Computed properties of C6H6Br2As2O (P-1)

This crystal was modelled from C6H6I2N2O (P-1) by replacing I by Br, then replacing N by As.

The geometry is from rVV10 (our DFT code, 420 eV cutoff) under symmetry constraints. Values from the hybrid HSE06+D3(BJ) (our DFT code) follow a separate relaxation.

Computing times, on virtual CPUs of a shared AMD EPYC server
Method | k-points | One run
rVV10 (our DFT code) | 3×3×3 | 72 s on 1 CPU
r2SCAN+D3(BJ) (VASP) | 3×3×3 | not given
r2SCAN0 (VASP) | 2×2×2 | not given
HSE06+D3(BJ) (our DFT code) | 2×2×2 | 59 s on 2 CPUs
One run is the wall time to compute the 34-atom cell from scratch, at fixed geometry with those k-points, plus any analysis of its bands, orbitals and charges, which differs between methods. Semilocal runs correct the energies, forces and stresses of HSE06+D3(BJ) (our DFT code) for a coarse k-mesh, and a single run's time leaves them out.

An atom moved by 2.2 Å as the cell relaxed, so its bonds may not be those that it was built with. The cell's proportions changed by 58% as it relaxed. The formation energy's elemental references include the Br2 molecule and diamond-cubic C. HSE06+D3(BJ) (our DFT code): In tests on layered crystals, this functional made a layer's own lattice about 1% too small, and put the layers about 3% too close. The HSE06+D3(BJ) k-mesh is coarse, which can put its gap about 0.05 eV off.

Triclinic, P-1 (No. 2), with a = 7.313 Å, b = 8.701 Å, c = 8.886 Å, α = 102.0°, β = 112.4°, γ = 95.4°
H 2i (0.293, 0.108, 0.210), 2i (0.580, 0.050, 0.427), 2i (0.687, 0.664, 0.104), 2i (0.572, 0.326, 0.157), 2i (0.066, 0.681, 0.574), 2i (0.138, 0.457, 0.688)
C 2i (0.366, 0.012, 0.174), 2i (0.473, 0.023, 0.703), 2i (0.367, 0.148, 0.729), 2i (0.592, 0.752, 0.110), 2i (0.557, 0.243, 0.040), 2i (0.195, 0.162, 0.576)
As 2i (0.755, 0.105, 0.062), 2i (0.012, 0.705, 0.396)
O 2i (0.161, 0.080, 0.434)
Br 2i (0.004, 0.304, 0.027), 2i (0.356, 0.445, 0.362)

Property | rVV10 | HSE06+D3(BJ)
Band gap (eV) | 0.31 | 1.39
Formation energy (eV/atom) | −0.057 | 0.030
Volume per atom (Å³) | 14.76 | 14.79
Harmonic-mean electron mass (m_e) | 1.828 | n/a

In rVV10 the gap is nearly direct; the valence edge is mainly O p and As p; the conduction edge is mainly C p. The machine-learned potential MACE-MPA-0+D3(BJ) has no result, as it relaxes the crystal to another structure.

At 0 K, rVV10 finds almost no stiffness against one strain.